Computed properties of SrLaPS (R3m)

This crystal was derived from SrLaAsS (R3m) by replacing As by P.

Structure relaxed by HSE06 in our DFT code. Also run on that structure: the hybrid HISS+SOC (our DFT code). Relaxed separately: r2SCAN (our DFT code) and r2SCAN+SOC (our DFT code).

Computing times, on virtual CPUs of a shared AMD EPYC server
Method | k-points | One run
HSE06 (our DFT code) | 9×9×9 | 52 s on 6 CPUs
HSE06 (VASP) | 4×4×4 | not given
r2SCAN (our DFT code) | 9×9×9 | 58 s on 1 CPU
r2SCAN+SOC (our DFT code) | 9×9×9 | 1.9 min on 1 CPU
TM (VASP) | 9×9×9 | not given
HISS+SOC (our DFT code) | 5×5×5 | 99 s on 4 CPUs
RPA@r2SCAN (VASP) | n/a | not given
One run is the wall time to compute the 4-atom cell from scratch, at fixed geometry with those k-points, plus any analysis of its bands, orbitals and charges, which differs between methods. Semilocal runs correct the energies, forces and stresses of HSE06 (VASP) for a coarse k-mesh, and a single run's time leaves them out. The RPA's time for a cell covers about twenty starts of its program, on the primitive cell and several k-meshes, which count as one run.

The formation energy's elemental references include orthorhombic P and the S8 molecule. HISS is a doubly range-separated hybrid on PBE, with exact exchange only at middle range.

The crystal is trigonal (R3m). Its primitive cell in JSON:
{"lattice_angstrom": [[-2.1441, 0.0, 3.7136], [-4.2881, 0.0, 0.0], [2.1441, -7.0047, -1.2379]], "species": ["S", "P", "Sr", "La"], "fractional": [[0.7527, 0.7527, 0.2582], [0.2441, 0.2441, 0.7322], [0.9985, 0.9985, 0.9956], [0.5035, 0.5035, 0.5104]]}

Sr has 3 P at 3.09 and 3 S at 3.08 Å; La has 3 P at 2.92 and 3 S at 3.04 Å.

Property | HSE06 | r2SCAN | r2SCAN+SOC | HISS+SOC
Band gap (eV) | 1.54 | 1.24 | 1.22 | 1.75
Formation energy (eV/atom) | −1.998 | −2.093 | n/a | n/a
Volume per atom (Å³) | 27.89 | 28.10 | 28.10 | n/a
Harmonic-mean electron mass (m_e) | n/a | 0.389 | 0.389 | n/a
Harmonic-mean hole mass (m_e) | n/a | 0.74 | 0.76 | n/a

In HSE06 the gap is indirect; the conduction edge is mainly La d and Sr d. Local-orbital PBEsol in the program SIESTA disagrees on the band gap, giving 0.71 eV. PBEsol in the program VASP disagrees on the band gap, giving 0.74 eV.

At 0 K, PBEsol in the program VASP finds no imaginary vibration at the zone centre. The RPA's numerical error is about 5 meV per atom in a crystal with a clear gap and 15 in one without, or at times three times that, so it doesn't resolve smaller differences. In RPA@r2SCAN (VASP), at the HSE06 geometry, this crystal's formation energy from the elements is −2.039 eV/atom.